Computed properties of B2CSe (I-42d)

B2CSe was modelled from B2CS (I-42d) by replacing S by Se.

How was it computed?
r2SCAN: meta-GGA DFT (VASP), gave the structure
HSE06: hybrid DFT (VASP), at the r2SCAN geometry

Computing times, on virtual CPUs of a shared Intel Xeon server
Method | k-points | One run
r2SCAN (VASP) | 8×8×8 | 2.3 min on 1 CPU
LMBJ (VASP) | 8×8×8 | 1.9 min on 1 CPU
M05 (VASP) | 5×5×5 | 4.7 min on 12 CPUs
HSE06 (VASP) | 5×5×5 | 2.8 min on 12 CPUs
RPA@r2SCAN (VASP) | n/a | 19 min on 8 CPUs
One run is the wall time to compute the 8-atom cell from scratch, at fixed geometry with those k-points, plus any analysis of its bands, orbitals and charges, which differs between methods. The RPA's time for a cell covers about twenty starts of its program, on the primitive cell and several k-meshes, which count as one run.

The formation energy's elemental references include diamond-cubic C. A mobility here is the drift mobility that phonons alone allow, with no impurities, defects or alloy disorder; a Hall mobility can be 0.6 to 2 times that. It is from the Boltzmann equation at the r2SCAN geometry, with bands fitted to a separate HSE06 run and spin–orbit coupling added. The phonons and couplings are PBEsol's, as the program for them takes no meta-GGA. The phonons are adjusted to match the speeds of sound and zone-centre vibrations of r2SCAN (VASP), and PBEsol's permittivity is lowered by a rule tuned to measured ones. In tests with r2SCAN the mobility was 0.7 to 1.2 times the highest measured one for the purest crystals (Si, Ge, GaAs and InP). Across 33 crystals this ratio was typically 1.3, as it was with PBEsol, and between 0.8 and 5 in four cases out of five. A change of under about 10% can be numerical.

Where are the atoms?
The crystal is tetragonal (I-42d). Its primitive cell in JSON:
{"lattice_angstrom": [[-2.1612, 2.1612, 4.2213], [2.1612, -2.1612, 4.2213], [2.1612, 2.1612, -4.2213]], "species": ["B", "B", "B", "B", "C", "C", "Se", "Se"], "fractional": [[0.7106, 0.625, 0.5856], [0.375, 0.9606, 0.0856], [0.0394, 0.125, 0.4144], [0.875, 0.2894, 0.9144], [0.75, 0.25, 0.5], [0.0, 0.0, 0.0], [0.25, 0.75, 0.5], [0.5, 0.5, 0.0]]}

What is known of its stability?
At 0 K, r2SCAN finds no imaginary vibration at the zone centre. In r2SCAN it is unstable against its elements. The RPA's numerical error is about 5 meV per atom in a crystal with a clear gap and 15 in one without, or at times three times that, so it doesn't resolve smaller differences. In RPA@r2SCAN (VASP), at the r2SCAN geometry, this crystal's formation energy from the elements is −0.032 eV/atom.

What does the calculation predict?
Band gap (eV): r2SCAN gives 1.06, HSE06 gives 1.59
Formation energy (eV/atom): r2SCAN gives 0.021
Volume per atom (Å³): r2SCAN gives 9.86
Electron mobility at 300 K (mean over directions), in cm²/(V s): r2SCAN gives 565

In r2SCAN the gap is direct; the valence edge is mainly C p, Se p and B p; the conduction edge is mainly B p and Se s. M05 typically makes a semiconductor's gap 0.8 eV too wide. The hybrid M05 in the program VASP disagrees on the band gap, giving 2.38 eV. LDA in the program VASP disagrees on the band gap, giving 0.58 eV.